Relaxed structures: LaYbSe2S

A uniaxial stress strained LaYbSe2S along [010]. Positive strain is tensile. Indices refer to the conventional cell of the ordered crystal (Cmc21). The atoms and the rest of the lattice relaxed, so that the only stress is the imposed one.

LaYbSe2S (Cmc21), relaxed in HSE06 (VASP):
{"group": "Cmc2_1", "cell": {"a": 3.981, "b": 12.886, "c": 10.018}, "sites": [["La", "4a", 0, 0.2462, 0.7416], ["S", "4a", 0, 0.3635, 0.0667], ["Se", "4a", 0, 0.0846, 0.25], ["Se", "4a", 0, 0.3564, 0.4396], ["Yb", "4a", 0, 0.0045, 0.502]]}

LaYbSe2S (Cmc21), relaxed in PBEsol (VASP):
{"group": "Cmc2_1", "cell": {"a": 3.949, "b": 12.682, "c": 9.953}, "sites": [["La", "4a", 0, 0.246, 0.743], ["S", "4a", 0, 0.3612, 0.0662], ["Se", "4a", 0, 0.0829, 0.2493], ["Se", "4a", 0, 0.3558, 0.4399], ["Yb", "4a", 0, 0.0055, 0.5016]]}

LaYbSe2S (Cmc21), +0.75% uniaxial strain along [010], relaxed in HSE06 (VASP):
{"group": "Cmc2_1", "cell": {"a": 3.976, "b": 12.986, "c": 9.984}, "sites": [["La", "4a", 0, 0.2463, 0.7416], ["S", "4a", 0, 0.3638, 0.0667], ["Se", "4a", 0, 0.0855, 0.2501], ["Se", "4a", 0, 0.3568, 0.4395], ["Yb", "4a", 0, 0.0045, 0.5021]]}

LaYbSe2S (Cmc21), +0.75% uniaxial strain along [010], relaxed in PBEsol (VASP):
{"group": "Cmc2_1", "cell": {"a": 3.944, "b": 12.777, "c": 9.92}, "sites": [["La", "4a", 0, 0.2462, 0.743], ["S", "4a", 0, 0.3615, 0.066], ["Se", "4a", 0, 0.0838, 0.2494], ["Se", "4a", 0, 0.3563, 0.4398], ["Yb", "4a", 0, 0.0055, 0.5018]]}

LaYbSe2S (Cmc21), +0.75% uniaxial strain along [010], relaxed in r2SCAN (VASP):
{"group": "Cmc2_1", "cell": {"a": 3.986, "b": 13.011, "c": 10.004}, "sites": [["La", "4a", 0, 0.2466, 0.7421], ["S", "4a", 0, 0.3639, 0.0664], ["Se", "4a", 0, 0.0849, 0.2502], ["Se", "4a", 0, 0.3575, 0.4391], ["Yb", "4a", 0, 0.0046, 0.5022]]}

LaYbSe2S (Cmc21), +1.5% uniaxial strain along [010], relaxed in HSE06 (VASP):
{"group": "Cmc2_1", "cell": {"a": 3.971, "b": 13.083, "c": 9.953}, "sites": [["La", "4a", 0, 0.2465, 0.7416], ["S", "4a", 0, 0.3641, 0.0666], ["Se", "4a", 0, 0.0863, 0.2501], ["Se", "4a", 0, 0.3572, 0.4394], ["Yb", "4a", 0, 0.0045, 0.5023]]}

LaYbSe2S (Cmc21), +1.5% uniaxial strain along [010], relaxed in PBEsol (VASP):
{"group": "Cmc2_1", "cell": {"a": 3.939, "b": 12.872, "c": 9.888}, "sites": [["La", "4a", 0, 0.2464, 0.743], ["S", "4a", 0, 0.3618, 0.0659], ["Se", "4a", 0, 0.0847, 0.2495], ["Se", "4a", 0, 0.3567, 0.4397], ["Yb", "4a", 0, 0.0054, 0.5019]]}

LaYbSe2S (Cmc21), +1.5% uniaxial strain along [010], relaxed in r2SCAN (VASP):
{"group": "Cmc2_1", "cell": {"a": 3.981, "b": 13.108, "c": 9.972}, "sites": [["La", "4a", 0, 0.247, 0.7421], ["S", "4a", 0, 0.3642, 0.0663], ["Se", "4a", 0, 0.0857, 0.2503], ["Se", "4a", 0, 0.3579, 0.439], ["Yb", "4a", 0, 0.0046, 0.5024]]}

LaYbSe2S (Cmc21), +2.25% uniaxial strain along [010], relaxed in HSE06 (VASP):
{"group": "Cmc2_1", "cell": {"a": 3.967, "b": 13.179, "c": 9.924}, "sites": [["La", "4a", 0, 0.2467, 0.7416], ["S", "4a", 0, 0.3644, 0.0665], ["Se", "4a", 0, 0.087, 0.2502], ["Se", "4a", 0, 0.3576, 0.4393], ["Yb", "4a", 0, 0.0045, 0.5024]]}

LaYbSe2S (Cmc21), +2.25% uniaxial strain along [010], relaxed in PBEsol (VASP):
{"group": "Cmc2_1", "cell": {"a": 3.934, "b": 12.967, "c": 9.857}, "sites": [["La", "4a", 0, 0.2465, 0.7429], ["S", "4a", 0, 0.3621, 0.0658], ["Se", "4a", 0, 0.0856, 0.2496], ["Se", "4a", 0, 0.3572, 0.4396], ["Yb", "4a", 0, 0.0054, 0.5021]]}

LaYbSe2S (Cmc21), +2.25% uniaxial strain along [010], relaxed in r2SCAN (VASP):
{"group": "Cmc2_1", "cell": {"a": 3.977, "b": 13.205, "c": 9.945}, "sites": [["La", "4a", 0, 0.247, 0.742], ["S", "4a", 0, 0.3646, 0.0663], ["Se", "4a", 0, 0.0865, 0.2503], ["Se", "4a", 0, 0.3583, 0.4389], ["Yb", "4a", 0, 0.0046, 0.5025]]}

LaYbSe2S (Cmc21), +2.25% uniaxial strain along [010], other dimensions held, relaxed in HSE06 (VASP):
{"group": "Cmc2_1", "cell": {"a": 3.981, "b": 13.179, "c": 10.018}, "sites": [["La", "4a", 0, 0.2461, 0.7406], ["S", "4a", 0, 0.3654, 0.0677], ["Se", "4a", 0, 0.0872, 0.2503], ["Se", "4a", 0, 0.3572, 0.4391], ["Yb", "4a", 0, 0.004, 0.5024]]}

LaYbSe2S (Cmc21), +2.25% uniaxial strain along [010], other dimensions held, relaxed in PBEsol (VASP):
{"group": "Cmc2_1", "cell": {"a": 3.949, "b": 12.967, "c": 9.953}, "sites": [["La", "4a", 0, 0.2461, 0.7421], ["S", "4a", 0, 0.3631, 0.067], ["Se", "4a", 0, 0.0855, 0.2497], ["Se", "4a", 0, 0.3568, 0.4393], ["Yb", "4a", 0, 0.005, 0.502]]}

LaYbSe2S (Cmc21), +2.25% uniaxial strain along [010], other dimensions held, relaxed in r2SCAN (VASP):
{"group": "Cmc2_1", "cell": {"a": 3.991, "b": 13.205, "c": 10.035}, "sites": [["La", "4a", 0, 0.2465, 0.7412], ["S", "4a", 0, 0.3654, 0.0672], ["Se", "4a", 0, 0.0866, 0.2504], ["Se", "4a", 0, 0.3581, 0.4386], ["Yb", "4a", 0, 0.0043, 0.5024]]}
